HfRuFeGa (F-43m)

The starting structure is a calculated one from the Open Quantum Materials Database.

How was it computed?
r2SCAN: meta-GGA DFT (our DFT code), gave the structure
HSE06: hybrid DFT (our DFT code), at the r2SCAN geometry
PBEsol: plane-wave DFT (our DFT code), relaxed for itself
SevenNet-l3i5: machine-learned potential, relaxed for itself

Computing times, on virtual CPUs of a shared Intel Xeon server
Method | k-points | One run
r2SCAN (our DFT code) | 10×10×10 | 2.6 min on 1 CPU
r2SCAN (GPAW) | 10×10×10 | not given
PBEsol (our DFT code) | 10×10×10 | 76 s on 1 CPU
r2SCAN (our DFT code, second run) | 10×10×10 | 76 s on 1 CPU
HSE06 (our DFT code) | 10×10×10 | 1.9 min on 12 CPUs
HISS (our DFT code) | 10×10×10 | 1.8 min on 12 CPUs
SevenNet-l3i5 | n/a | under 1 s on 1 CPU
PBEsol+DMFT (w2dynamics) | 10×10×10 | not given
One run is the wall time to compute the 4-atom cell from scratch, at fixed geometry with those k-points, plus any analysis of its bands, orbitals and charges, which differs between methods. DMFT's k-points and times are for primitive cells, which can have fewer atoms, and one run covers its bands and all the iterations of its loop.

r2SCAN tends to overstate a metal's moments. HSE06 tends to make a metal's bands too wide and its moments too large, so a GGA is often nearer to measurement. The density of states is a broadened average over interpolated bands, and can be 20% or more from the value at the Fermi level itself. The spins were started parallel, and another order may lie lower.

Where are the atoms?
The crystal is cubic (F-43m). Its primitive cell in extended XYZ format, in Å:
4
Lattice="0 3.0708 3.0708 3.0708 0 3.0708 3.0708 3.0708 0" pbc="T T T"
Fe 4.606 4.606 4.606
Ga 3.071 3.071 3.071
Ru 1.535 1.535 1.535
Hf 0 0 0

What does the calculation predict?
Property | Method and value
Formation energy (eV/atom) | r2SCAN gives −0.331, PBEsol gives −0.424, SevenNet-l3i5 gives −0.450
Spin moment per atom (μB) | r2SCAN gives 0.23, HSE06 gives 0.24, PBEsol gives 0.21
Volume per atom (Å³) | r2SCAN gives 14.48, PBEsol gives 14.15, SevenNet-l3i5 gives 14.69
Bulk modulus (GPa) | PBEsol gives 202, SevenNet-l3i5 gives 144
Density of states at E_F (states/eV per atom) | r2SCAN gives 0.98, HSE06 gives 0.57, PBEsol gives 0.99
Shear modulus (GPa) | PBEsol gives 85, SevenNet-l3i5 gives 32
Debye temperature from elasticity (K) | PBEsol gives 369, SevenNet-l3i5 gives 230

It has no band gap in r2SCAN, and the states at the Fermi level are mainly Fe d. It has none in HSE06 or HISS either. Dynamical mean-field theory (PBEsol+DMFT in w2dynamics; U = 6.6 eV and J = 0.82 eV on Fe d; U = 4.7 eV and J = 0.62 eV on Ru d) describes the paramagnet at 600 K. Such results depend on U and J. The paramagnet is a Fermi liquid. It has a mass enhancement of 1.7 and unscreened d moments of up to 0.8 μB.

What is known of its stability?
At 0 K, PBEsol finds no imaginary vibration at the zone centre.